Tetragonal BaCoHfO4 from first principles

BaCoHfO4 was modelled from BaCuHfO4 (I4mm; itself made from La2CuO4 by substitution) by replacing Cu by Co.

VASP relaxed the cell in PBEsol, with PBE PAW potentials (O, Co, Ba_sv, Hf_pv), a 520 eV cutoff, Gaussian smearing of 0.1 eV. A copy was also relaxed with the machine-learned potential PET-OMat-S.

Computing times, on virtual CPUs of a shared server
Method | k-points | One run
PBEsol (VASP) | 11×11×11 | 2 min on 6 CPUs
PET-OMat-S | n/a | under 1 s on 1 CPU
One run is the wall time to compute the 7-atom cell from scratch, at fixed geometry with those k-points, plus any analysis of its bands, orbitals and charges, which differs between methods.

A machine-learned potential finds that this structure, once disturbed, distorts and gains at least 263 meV per atom. The density of states is a broadened average over interpolated bands, and can be 20% or more from the value at the Fermi level itself. PBEsol often misses the gap of magnetic compounds like this one. Bulk BaCoHfO4 was computed with parallel spins. At its relaxed geometry under PBEsol, one antiparallel start ends about 165 meV per magnetic atom higher, and no other order was tried.

The crystal is tetragonal (I4mm). Its primitive cell in extended XYZ format, in Å:
7
Lattice="0 -3.7069 0 -3.7069 0 0 1.8534 -1.8534 -6.5861" pbc="T T T"
O -1.853 -3.707 -0.306
O 0 -1.853 -0.306
O -1.853 -3.707 -2.871
O 0 -1.853 -2.871
Co 0 -3.707 -0.226
Ba 0 -3.707 -4.642
Hf -1.853 -1.853 -1.95

Property | Method and value
Formation energy (eV/atom) | PBEsol gives −2.429
Spin moment per atom (μB) | PBEsol gives 0.21
Volume per atom (Å³) | PBEsol gives 12.93, PET-OMat-S gives 13.79
Density of states at E_F (states/eV per atom) | PBEsol gives 0.38

It has no band gap in PBEsol, and the states at the Fermi level are mainly Co d.

At 0 K, PET-OMat-S finds it unstable, with imaginary vibration at the zone centre (down to 69i cm⁻¹).